Relaxed structures from a DFT study of InN (P63mc)

They can include metastable forms, forms that only their symmetry keeps from distorting, and reference structures, such as a clean host or a free molecule. Many lattices were held, and may come from another functional.

The perfect crystal (InN), relaxed in r2SCAN with the lattice free:
{"group": "P6_3mc", "cell": {"a": 3.552, "c": 5.729}, "sites": [["In", "2b", "1/3", "2/3", 0.9978], ["N", "2b", "1/3", "2/3", 0.3772]]}

The perfect crystal (InN), relaxed in PBEsol with the lattice free:
{"group": "P6_3mc", "cell": {"a": 3.538, "c": 5.716}, "sites": [["In", "2b", "1/3", "2/3", 0.9981], ["N", "2b", "1/3", "2/3", 0.3769]]}
